Crystal record: V2RhNi8 (C2/m)

The starting structure is a calculated one from the Alexandria database (agm005947698).

We optimised the atoms and lattice with plane-wave r2SCAN in our DFT code, keeping the symmetry. We then ran the hybrid HSE06 (our DFT code) on the result. For comparison we relaxed it with PBEsol (our DFT code) and the machine-learned potential MACE-MPA-0.

Computing times, on virtual CPUs of a shared AMD EPYC server
Method | k-points | One run
r2SCAN (our DFT code) | 9×6×9 | 3 min on 1 CPU
r2SCAN (VASP) | 9×6×9 | not given
PBEsol (our DFT code) | 9×6×9 | 2.3 min on 1 CPU
v2-sregTM (VASP) | 9×6×9 | not given
r2SCAN (our DFT code, second run) | 9×6×9 | 82 s on 2 CPUs
HSE06 (our DFT code) | 9×6×9 | 3.9 min on 12 CPUs
MACE-MPA-0 | n/a | under 1 s on 1 CPU
One run is the wall time to compute the 11-atom cell from scratch, at fixed geometry with those k-points, plus any analysis of its bands, orbitals and charges, which differs between methods.

The properties listed below are for a state with no moment on Ni. HSE06 tends to make a metal's bands too wide and its moments too large, so a GGA is often nearer to measurement. The density of states is a broadened average over interpolated bands, and can be 20% or more from the value at the Fermi level itself.

The crystal is monoclinic (C2/m). Its primitive cell in POSCAR format:
V2RhNi8
1.0
0 3.5252 0
-1.4818 0 5.4031
6.3979 -1.7626 0.0021
V Ni Rh
2 8 1
Direct
0.3604 0.8121 0.7208
0.6396 0.1879 0.2792
0.09 0.458 0.18
0.91 0.542 0.82
0.1834 0.9038 0.3668
0.8166 0.0962 0.6332
0.2697 0.3638 0.5394
0.7303 0.6362 0.4606
0.4515 0.2744 0.903
0.5485 0.7256 0.097
0 0 0

Formation energy (eV/atom): r2SCAN gives −0.147, PBEsol gives −0.194, MACE-MPA-0 gives −0.181
Volume per atom (Å³): r2SCAN gives 11.08, PBEsol gives 10.98, MACE-MPA-0 gives 11.53
Bulk modulus (GPa): MACE-MPA-0 gives 213
Density of states within 0.4 eV of E_F (states/eV per atom): r2SCAN gives 1.13, HSE06 gives 0.69, PBEsol gives 1.18
Highest phonon at Γ (cm⁻¹): PBEsol gives 283, MACE-MPA-0 gives 241

It has no band gap in r2SCAN, and the states at the Fermi level are mainly Ni d. It has none in HSE06 either.

At 0 K, PBEsol finds no imaginary vibration at the zone centre.